Relaxed structures: C6H14N4O4Te2

Hydrostatic pressure was applied to C6H14N4O4Te2. The atoms and the lattice relaxed at each pressure.

C6H14N4O4Te2 (P-1), relaxed in r2SCAN+D3(BJ) (our DFT code):
{"group": "P-1", "cell": {"a": 6.17, "b": 7.797, "c": 8.601, "alpha": 101.87, "beta": 104.03, "gamma": 112.48}, "sites": [["C", "2i", 0.0704, 0.4921, 0.5826], ["C", "2i", 0.4484, 0.1159, 0.7263], ["C", "2i", 0.4736, 0.5858, 0.772], ["H", "2i", 0.1703, 0.7603, 0.1938], ["H", "2i", 0.2538, 0.1185, 0.4992], ["H", "2i", 0.3026, 0.8696, 0.0604], ["H", "2i", 0.3561, 0.4073, 0.2475], ["H", "2i", 0.3819, 0.4582, 0.8075], ["H", "2i", 0.4192, 0.7576, 0.4374], ["H", "2i", 0.4859, 0.2793, 0.1324], ["N", "2i", 0.3246, 0.828, 0.1653], ["N", "2i", 0.4258, 0.1615, 0.5855], ["O", "2i", 0.0327, 0.5857, 0.3298], ["O", "2i", 0.3134, 0.5716, 0.6113], ["Te", "2i", 0.1302, 0.9642, 0.7819]]}

C6H14N4O4Te2 (P-1), relaxed in vdW-DF3-opt1 (Quantum ESPRESSO):
{"group": "P-1", "cell": {"a": 6.111, "b": 7.652, "c": 8.494, "alpha": 102.72, "beta": 103.82, "gamma": 112.23}, "sites": [["C", "2i", 0.0705, 0.4912, 0.5831], ["C", "2i", 0.448, 0.1142, 0.7255], ["C", "2i", 0.4778, 0.5866, 0.7764], ["H", "2i", 0.1645, 0.7575, 0.1922], ["H", "2i", 0.2483, 0.1164, 0.4944], ["H", "2i", 0.299, 0.8702, 0.0563], ["H", "2i", 0.3494, 0.4093, 0.2433], ["H", "2i", 0.3819, 0.4568, 0.8128], ["H", "2i", 0.418, 0.7556, 0.44], ["H", "2i", 0.4785, 0.2721, 0.1252], ["N", "2i", 0.3219, 0.8285, 0.1639], ["N", "2i", 0.4241, 0.1606, 0.5828], ["O", "2i", 0.0343, 0.5898, 0.3286], ["O", "2i", 0.3176, 0.5716, 0.6128], ["Te", "2i", 0.1259, 0.9587, 0.7813]]}

C6H14N4O4Te2 (P-1), at 0.5 GPa, relaxed in r2SCAN+D3(BJ) (our DFT code):
{"group": "P-1", "cell": {"a": 6.044, "b": 7.648, "c": 8.486, "alpha": 102.95, "beta": 103.6, "gamma": 111.19}, "sites": [["C", "2i", 0.0728, 0.4937, 0.5838], ["C", "2i", 0.4504, 0.1213, 0.7292], ["C", "2i", 0.4817, 0.5901, 0.7732], ["H", "2i", 0.1651, 0.7498, 0.1876], ["H", "2i", 0.2532, 0.1182, 0.4972], ["H", "2i", 0.2982, 0.8598, 0.0532], ["H", "2i", 0.3467, 0.4074, 0.2476], ["H", "2i", 0.3917, 0.4654, 0.8134], ["H", "2i", 0.4173, 0.7543, 0.4373], ["H", "2i", 0.4779, 0.2694, 0.1325], ["N", "2i", 0.3208, 0.8168, 0.1586], ["N", "2i", 0.427, 0.1641, 0.5857], ["O", "2i", 0.0286, 0.5815, 0.3252], ["O", "2i", 0.3173, 0.5711, 0.61], ["Te", "2i", 0.1293, 0.9667, 0.7836]]}

C6H14N4O4Te2 (P-1), at 0.5 GPa, relaxed in rVV10 (our DFT code):
{"group": "P-1", "cell": {"a": 6.055, "b": 7.662, "c": 8.51, "alpha": 103.23, "beta": 103.44, "gamma": 111.37}, "sites": [["C", "2i", 0.0726, 0.4931, 0.5835], ["C", "2i", 0.4498, 0.1214, 0.73], ["C", "2i", 0.4863, 0.5912, 0.7755], ["H", "2i", 0.1619, 0.7486, 0.1864], ["H", "2i", 0.2503, 0.1169, 0.4963], ["H", "2i", 0.296, 0.8585, 0.051], ["H", "2i", 0.341, 0.4052, 0.2458], ["H", "2i", 0.395, 0.4645, 0.8142], ["H", "2i", 0.4177, 0.7545, 0.4385], ["H", "2i", 0.4729, 0.268, 0.1282], ["N", "2i", 0.3194, 0.8162, 0.1574], ["N", "2i", 0.4256, 0.163, 0.5852], ["O", "2i", 0.0299, 0.5849, 0.3259], ["O", "2i", 0.3209, 0.5731, 0.611], ["Te", "2i", 0.1244, 0.9667, 0.7865]]}

C6H14N4O4Te2 (P-1), at 1 GPa, relaxed in r2SCAN+D3(BJ) (our DFT code):
{"group": "P-1", "cell": {"a": 5.796, "b": 7.512, "c": 8.459, "alpha": 103.86, "beta": 104.19, "gamma": 108.56}, "sites": [["C", "2i", 0.0814, 0.4999, 0.586], ["C", "2i", 0.4615, 0.1419, 0.742], ["C", "2i", 0.4881, 0.3891, 0.2268], ["H", "2i", 0.1457, 0.7154, 0.1602], ["H", "2i", 0.2645, 0.1201, 0.4989], ["H", "2i", 0.2843, 0.826, 0.0294], ["H", "2i", 0.3176, 0.4031, 0.2502], ["H", "2i", 0.3997, 0.7395, 0.4245], ["H", "2i", 0.4281, 0.5046, 0.8318], ["H", "2i", 0.4409, 0.2371, 0.1449], ["N", "2i", 0.3072, 0.7801, 0.1338], ["N", "2i", 0.4409, 0.1765, 0.5947], ["O", "2i", 0.011, 0.563, 0.3145], ["O", "2i", 0.3298, 0.5727, 0.6056], ["Te", "2i", 0.1303, 0.9755, 0.7829]]}

C6H14N4O4Te2 (P-1), at 1 GPa, relaxed in rVV10 (our DFT code):
{"group": "P-1", "cell": {"a": 5.808, "b": 7.533, "c": 8.481, "alpha": 104.07, "beta": 104.01, "gamma": 108.52}, "sites": [["C", "2i", 0.081, 0.4995, 0.5859], ["C", "2i", 0.4615, 0.1413, 0.7416], ["C", "2i", 0.4853, 0.3891, 0.2248], ["H", "2i", 0.1437, 0.714, 0.1615], ["H", "2i", 0.2602, 0.1183, 0.4977], ["H", "2i", 0.2805, 0.8253, 0.0291], ["H", "2i", 0.3124, 0.4002, 0.2481], ["H", "2i", 0.4029, 0.7407, 0.4282], ["H", "2i", 0.4314, 0.5016, 0.8319], ["H", "2i", 0.4408, 0.238, 0.1407], ["N", "2i", 0.3056, 0.7798, 0.1344], ["N", "2i", 0.4386, 0.1748, 0.5931], ["O", "2i", 0.0126, 0.5657, 0.3148], ["O", "2i", 0.3323, 0.5734, 0.6061], ["Te", "2i", 0.128, 0.9755, 0.786]]}

C6H14N4O4Te2 (P-1), at 2 GPa, relaxed in r2SCAN+D3(BJ) (our DFT code):
{"group": "P-1", "cell": {"a": 5.63, "b": 7.213, "c": 8.527, "alpha": 104.16, "beta": 105.81, "gamma": 106.96}, "sites": [["C", "2i", 0.0889, 0.5027, 0.5865], ["C", "2i", 0.463, 0.3703, 0.225], ["C", "2i", 0.4714, 0.1554, 0.7534], ["H", "2i", 0.1261, 0.6973, 0.1376], ["H", "2i", 0.2735, 0.8009, 0.0089], ["H", "2i", 0.2768, 0.1182, 0.503], ["H", "2i", 0.2931, 0.3981, 0.2463], ["H", "2i", 0.3778, 0.7354, 0.4113], ["H", "2i", 0.4076, 0.2076, 0.1523], ["H", "2i", 0.4544, 0.5346, 0.843], ["N", "2i", 0.2945, 0.7551, 0.1139], ["N", "2i", 0.4562, 0.181, 0.6042], ["O", "2i", 0.0034, 0.4386, 0.6871], ["O", "2i", 0.342, 0.5804, 0.6056], ["Te", "2i", 0.1271, 0.9841, 0.782]]}

C6H14N4O4Te2 (P-1), at 2 GPa, relaxed in rVV10 (our DFT code):
{"group": "P-1", "cell": {"a": 5.63, "b": 7.207, "c": 8.614, "alpha": 103.91, "beta": 106.46, "gamma": 106.59}, "sites": [["C", "2i", 0.0906, 0.5034, 0.5866], ["C", "2i", 0.4542, 0.3673, 0.2229], ["C", "2i", 0.4748, 0.1575, 0.7556], ["H", "2i", 0.1186, 0.6938, 0.1322], ["H", "2i", 0.2685, 0.7953, 0.0041], ["H", "2i", 0.2793, 0.1156, 0.5029], ["H", "2i", 0.2834, 0.3955, 0.2444], ["H", "2i", 0.3725, 0.7358, 0.4096], ["H", "2i", 0.399, 0.2039, 0.1502], ["H", "2i", 0.4642, 0.5369, 0.845], ["N", "2i", 0.2897, 0.7496, 0.1097], ["N", "2i", 0.4603, 0.1794, 0.6053], ["O", "2i", 0.0071, 0.4374, 0.6876], ["O", "2i", 0.347, 0.5838, 0.6067], ["Te", "2i", 0.1249, 0.9851, 0.7824]]}

C6H14N4O4Te2 (P-1), at 2 GPa, relaxed in vdW-DF3-opt1 (Quantum ESPRESSO):
{"group": "P-1", "cell": {"a": 5.577, "b": 7.076, "c": 8.523, "alpha": 104.49, "beta": 106.15, "gamma": 106.64}, "sites": [["C", "2i", 0.0902, 0.5023, 0.5865], ["C", "2i", 0.4559, 0.3668, 0.2217], ["C", "2i", 0.4734, 0.1556, 0.7553], ["H", "2i", 0.1166, 0.6939, 0.1322], ["H", "2i", 0.2684, 0.7983, 0.0026], ["H", "2i", 0.2751, 0.1148, 0.5011], ["H", "2i", 0.2821, 0.3968, 0.2417], ["H", "2i", 0.3711, 0.7348, 0.41], ["H", "2i", 0.3988, 0.1986, 0.1475], ["H", "2i", 0.4583, 0.5363, 0.8466], ["N", "2i", 0.2893, 0.7517, 0.1092], ["N", "2i", 0.4585, 0.1795, 0.6046], ["O", "2i", 0.0047, 0.433, 0.6867], ["O", "2i", 0.3479, 0.583, 0.6071], ["Te", "2i", 0.1223, 0.9806, 0.7809]]}
